Tetragonal NbVPt2 from first principles

This crystal was modelled from VPt (P4/mmm) by making a 3 + 3 superlattice of V and Cr (001) planes, then replacing Cr by Nb.

How was it computed?
Quantum ESPRESSO relaxed the cell in PBEsol, with GBRV 1.5 ultrasoft PBEsol pseudopotentials, cutoffs of 50 Ry for the orbitals and 400 Ry for the density, and Gaussian smearing of 0.1 eV. That geometry also served for HLE17 (VASP). A copy was also relaxed with the machine-learned potential PET-OMat-S.

Computing times, on virtual CPUs of a shared AMD EPYC server
Method | k-points | One run
PBEsol (Quantum ESPRESSO) | 12×12×2 | 2.6 min on 16 CPUs
HLE17 (VASP) | 12×12×2 | not given
PET-OMat-S | n/a | under 1 s on 1 CPU
One run is the wall time to compute the 12-atom cell from scratch, at fixed geometry with those k-points, plus any analysis of its bands, orbitals and charges, which differs between methods.

HLE17 is the meta-GGA TPSS with its exchange raised by a quarter and its correlation halved, for band gaps. The density of states is a broadened average over interpolated bands, and can be 20% or more from the value at the Fermi level itself.

Where are the atoms?
The crystal is tetragonal (P4/mmm). Its primitive cell in fractional coordinates:
a, b, c = 2.726, 2.726, 23.854 Å; α, β, γ = 90°, 90°, 90°
Nb 0 0 0.993
Nb 0 0 0.1667
Nb 0 0 0.3404
V 0 0 0.5071
V 0 0 0.6667
V 0 0 0.8263
Pt 0.5 0.5 0.0797
Pt 0.5 0.5 0.2537
Pt 0.5 0.5 0.4287
Pt 0.5 0.5 0.5872
Pt 0.5 0.5 0.7462
Pt 0.5 0.5 0.9046

What does the calculation predict?
Formation energy (eV/atom): PBEsol gives −0.614, PET-OMat-S gives −0.580
Volume per atom (Å³): PBEsol gives 14.77, PET-OMat-S gives 15.39
Bulk modulus (GPa): PET-OMat-S gives 226
Density of states within 0.4 eV of E_F (states/eV per atom): PBEsol gives 0.76, HLE17 gives 0.93

It has no band gap in PBEsol, and the states at the Fermi level are mainly V d, Nb d and Pt d.

What is known of its stability?
At 0 K, PET-OMat-S finds no imaginary vibration in a supercell of 48 atoms.